Crystal record: NbWSn2S8 (Pmm2)

This crystal was built from NbMoSn2S8 (Pmm2; itself made from MoS2 by substitution) by replacing Mo by W.

The geometry is from PBE+D3(BJ) (VASP, 450 eV cutoff) under symmetry constraints.

Computing times, on virtual CPUs of a shared server
Method | k-points | One run
PBE+D3(BJ) (VASP) | 9×3×5 | 3.3 min on 2 CPUs
One run is the wall time to compute the 12-atom cell from scratch, at fixed geometry with those k-points, plus any analysis of its bands, orbitals and charges, which differs between methods.

The density of states is a broadened average over interpolated bands, and can be 20% or more from the value at the Fermi level itself. The formation energy's elemental references include the S8 molecule.

The crystal is orthorhombic (Pmm2). Its primitive cell in POSCAR format:
NbWSn2S8
1.0
3.4085 0 0
0 11.6988 0
0 0 6.2103
S Nb W Sn
8 1 1 2
Direct
0.5 0.3662 0.8706
0 0.136 0.641
0.5 0.6338 0.8706
0 0.864 0.641
0 0.3705 0.299
0.5 0.1328 0.1919
0 0.6295 0.299
0.5 0.8672 0.1919
0 0 0.3358
0.5 0.5 0.1608
0.5 0 0.8333
0 0.5 0.6651

Formation energy (eV/atom): PBE+D3(BJ) gives −0.508
Volume per atom (Å³): PBE+D3(BJ) gives 20.64
Density of states within 0.4 eV of E_F (states/eV per atom): PBE+D3(BJ) gives 0.39

It has no band gap in PBE+D3(BJ), and the states at the Fermi level are mainly S p and Nb d.